Relaxed structures: Ni2Si

In Ni2Si, every Ni atom was replaced by Co, Ru or Pd. Each began in the structure of Ni2Si, and the atoms and the lattice relaxed within its symmetry.

Ni2Si (P63/mmc), unstable to distortion according to a learned potential, relaxed in LDA (VASP):
{"group": "P6_3/mmc", "cell": {"a": 3.841, "c": 4.874}, "sites": [["Ni", "2a", 0, 0, 0], ["Ni", "2c", "1/3", "2/3", 0.25], ["Si", "2d", "1/3", "2/3", 0.75]]}

Co2Si (P63/mmc), unstable to distortion according to a learned potential, relaxed in LDA (VASP):
{"group": "P6_3/mmc", "cell": {"a": 3.82, "c": 4.793}, "sites": [["Co", "2a", 0, 0, 0], ["Co", "2c", "1/3", "2/3", 0.25], ["Si", "2d", "1/3", "2/3", 0.75]]}

Ru2Si (P63/mmc), unstable to distortion according to a learned potential, relaxed in LDA (VASP):
{"group": "P6_3/mmc", "cell": {"a": 4.12, "c": 5.244}, "sites": [["Ru", "2a", 0, 0, 0], ["Ru", "2c", "1/3", "2/3", 0.25], ["Si", "2d", "1/3", "2/3", 0.75]]}

Pd2Si (P63/mmc), unstable to distortion according to a learned potential, relaxed in LDA (VASP):
{"group": "P6_3/mmc", "cell": {"a": 4.131, "c": 5.523}, "sites": [["Pd", "2a", 0, 0, 0], ["Pd", "2c", "1/3", "2/3", 0.25], ["Si", "2d", "1/3", "2/3", 0.75]]}

Pd2Si (P63/mmc), held on the lattice of Ni2Si, relaxed in LDA (VASP):
{"group": "P6_3/mmc", "cell": {"a": 3.841, "c": 4.874}, "sites": [["Pd", "2a", 0, 0, 0], ["Pd", "2c", "1/3", "2/3", 0.25], ["Si", "2d", "1/3", "2/3", 0.75]]}
